Relaxed structures: SiTe2

The crystal structure of SiTe2 was changed from octahedral (1T) to trigonal prismatic (2H) or pyrite. The composition was held, and the atoms and the lattice relaxed within each structure's symmetry.

SiTe2 (P-3m1), unstable to distortion according to a learned potential, relaxed in LDA+SOC (our DFT code):
{"group": "P-3m1", "cell": {"a": 3.736, "c": 6.422}, "sites": [["Si", "1a", 0, 0, 0], ["Te", "2d", "1/3", "2/3", 0.2531]]}

SiTe2 (P-3m1), unstable to distortion according to a learned potential, relaxed in LDA (SIESTA):
{"group": "P-3m1", "cell": {"a": 3.765, "c": 6.515}, "sites": [["Si", "1a", 0, 0, 0], ["Te", "2d", "1/3", "2/3", 0.2507]]}

SiTe2 (P63/mmc), unstable to distortion according to a learned potential, relaxed in r2SCAN+rVV10 (our DFT code):
{"group": "P6_3/mmc", "cell": {"a": 3.873, "c": 12.08}, "sites": [["Si", "2c", "1/3", "2/3", 0.25], ["Te", "4f", "1/3", "2/3", 0.6056]]}

SiTe2 (P63/mmc), unstable to distortion according to a learned potential, relaxed in rVV10 (Quantum ESPRESSO):
{"group": "P6_3/mmc", "cell": {"a": 3.98, "c": 12.256}, "sites": [["Si", "2c", "1/3", "2/3", 0.25], ["Te", "4f", "1/3", "2/3", 0.6047]]}

SiTe2 (P63/mmc), unstable to distortion according to a learned potential, relaxed in LDA+SOC (our DFT code):
{"group": "P6_3/mmc", "cell": {"a": 3.821, "c": 11.94}, "sites": [["Si", "2c", "1/3", "2/3", 0.25], ["Te", "4f", "1/3", "2/3", 0.6042]]}

SiTe2 (P63/mmc), unstable to distortion according to a learned potential, relaxed in BEEF-vdW (VASP):
{"group": "P6_3/mmc", "cell": {"a": 3.927, "c": 12.252}, "sites": [["Si", "2c", "1/3", "2/3", 0.25], ["Te", "4f", "1/3", "2/3", 0.6065]]}

SiTe2 (P63/mmc), unstable to distortion according to a learned potential, relaxed in LDA (SIESTA):
{"group": "P6_3/mmc", "cell": {"a": 3.855, "c": 12.045}, "sites": [["Si", "2c", "1/3", "2/3", 0.25], ["Te", "4f", "1/3", "2/3", 0.6044]]}

SiTe2 (Pa-3), relaxed in r2SCAN+rVV10 (our DFT code):
{"group": "Pa-3", "cell": {"a": 6.761}, "sites": [["Si", "4a", 0, 0, 0], ["Te", "8c", 0.1425, 0.6425, 0.8575]]}

SiTe2 (Pa-3), relaxed in rVV10 (Quantum ESPRESSO):
{"group": "Pa-3", "cell": {"a": 7.091}, "sites": [["Si", "4a", 0, 0, 0], ["Te", "8c", 0.1207, 0.6207, 0.8793]]}

SiTe2 (Pa-3), relaxed in LDA+SOC (our DFT code):
{"group": "Pa-3", "cell": {"a": 6.694}, "sites": [["Si", "4a", 0, 0, 0], ["Te", "8c", 0.1411, 0.6411, 0.8589]]}

SiTe2 (Pa-3), relaxed in LDA (SIESTA):
{"group": "Pa-3", "cell": {"a": 6.751}, "sites": [["Si", "4a", 0, 0, 0], ["Te", "8c", 0.1397, 0.6397, 0.8603]]}
